Relaxed structures: Zr3Ge3N8

In Zr3Ge3N8, one N atom in 16 (next to 3 Ge) was replaced by C or O. All runs used one cell of 28 atoms, in which the atoms and the lattice relaxed.

Zr3Ge3N8 (R3), relaxed in PBE (Quantum ESPRESSO):
{"group": "R3", "cell": {"a": 10.045, "c": 6.603}, "sites": [["Ge", "9b", 0.0429, 0.211, 0.0948], ["N", "3a", 0, 0, 0.0584], ["N", "3a", 0, 0, 0.5345], ["N", "9b", 0.0106, 0.5304, 0.957], ["N", "9b", 0.0193, 0.47, 0.5084], ["Zr", "9b", 0.0664, 0.8437, 0.5754]]}

C substituting for N (next to 3 Ge) in Zr3Ge3N8 (R3), 1 in 16, spin-polarized, relaxed in PBE (Quantum ESPRESSO):
{"group": "R3", "cell": {"a": 10.235, "c": 12.931}, "sites": [["C", "3a", 0, 0, 0.5308], ["Ge", "9b", 0.158, 0.7075, 0.2123], ["Ge", "9b", 0.1667, 0.7073, 0.7122], ["N", "3a", 0, 0, 0.0278], ["N", "3a", 0, 0, 0.277], ["N", "3a", 0, 0, 0.7638], ["N", "9b", 0.1368, 0.7918, 0.0858], ["N", "9b", 0.1402, 0.7851, 0.5849], ["N", "9b", 0.1517, 0.3438, 0.3146], ["N", "9b", 0.152, 0.3503, 0.8129], ["Zr", "9b", 0.1718, 0.4494, 0.4543], ["Zr", "9b", 0.1737, 0.4477, 0.9565]]}

O substituting for N (next to 3 Ge) in Zr3Ge3N8 (R3), 1 in 16, relaxed in PBE (Quantum ESPRESSO):
{"group": "R3", "cell": {"a": 10.229, "c": 13.03}, "sites": [["Ge", "9b", 0.155, 0.708, 0.2121], ["Ge", "9b", 0.167, 0.7078, 0.7123], ["N", "3a", 0, 0, 0.0279], ["N", "3a", 0, 0, 0.2752], ["N", "3a", 0, 0, 0.7688], ["N", "9b", 0.1375, 0.7908, 0.0855], ["N", "9b", 0.1396, 0.786, 0.5853], ["N", "9b", 0.1515, 0.3466, 0.3138], ["N", "9b", 0.152, 0.3497, 0.8132], ["O", "3a", 0, 0, 0.529], ["Zr", "9b", 0.1719, 0.4488, 0.4548], ["Zr", "9b", 0.1736, 0.4476, 0.956]]}
